La3GaAl4O12 (Cm)

This crystal was modelled from ScAlO3 (P21/m) by replacing Sc by La, then replacing 25% of the La by Ga in an ordered pattern.

How was it computed?
We optimised the atoms and lattice with plane-wave HSE06 in our DFT code, keeping the symmetry. For comparison we relaxed it with r2SCAN (our DFT code) and the machine-learned potential MACE-MPA-0+D3(BJ).

Computing times, on virtual CPUs of a shared AMD EPYC server
Method | k-points | One run
HSE06 (our DFT code) | 4×4×4 | 1.8 min on 4 CPUs
r2SCAN (our DFT code) | 4×4×4 | 2.4 min on 1 CPU
rMS-RPBEl (VASP) | 4×4×4 | not given
DSH (VASP) | 2×2×2 | not given
MACE-MPA-0+D3(BJ) | n/a | under 1 s on 1 CPU
One run is the wall time to compute the 20-atom cell from scratch, at fixed geometry with those k-points, plus any analysis of its bands, orbitals and charges, which differs between methods. One run of DSH (VASP) leaves out the run for its permittivity.

Where are the atoms?
data_La3GaAl4O12
_symmetry_space_group_name_H-M 'Cm'
_symmetry_Int_Tables_number 8
_cell_length_a 11.118
_cell_length_b 7.395
_cell_length_c 7.238
_cell_angle_alpha 90
_cell_angle_beta 116.68
_cell_angle_gamma 90
loop_
_atom_site_label
_atom_site_fract_x
_atom_site_fract_y
_atom_site_fract_z
O1 0.4172 0 0.3836
O2 0.9161 0 0.3798
O3 0.364 0.2027 0.66
O4 0.8516 0 0.8636
O5 0.2814 0 0.9014
O6 0.4061 0.2537 0.1167
O7 0.6103 0 0.2035
O8 0.1127 0 0.169
O9 0.1245 0.2997 0.7702
Al1 0.4407 0 0.1552
Al2 0.949 0 0.1527
Al3 0.2963 0.254 0.8369
Ga1 0.5006 0 0.6751
La1 0.028 0 0.7525
La2 0.2553 0.2521 0.2978

What does the calculation predict?
Method | Band gap (eV) | Formation energy (eV/atom) | Volume per atom (Å³) | Bulk modulus (GPa)
HSE06 | 5.28 | −3.110 | 13.29 | n/a
r2SCAN | 4.18 | −3.251 | 13.22 | n/a
MACE-MPA-0+D3(BJ) | n/a | −3.219 | 13.23 | 112

In HSE06 the gap is direct in this ordered cell. The hybrid DSH in the program VASP disagrees on the band gap, giving 6.89 eV.

What is known of its stability?
At 0 K, PBEsol in our DFT code finds no imaginary vibration at the zone centre.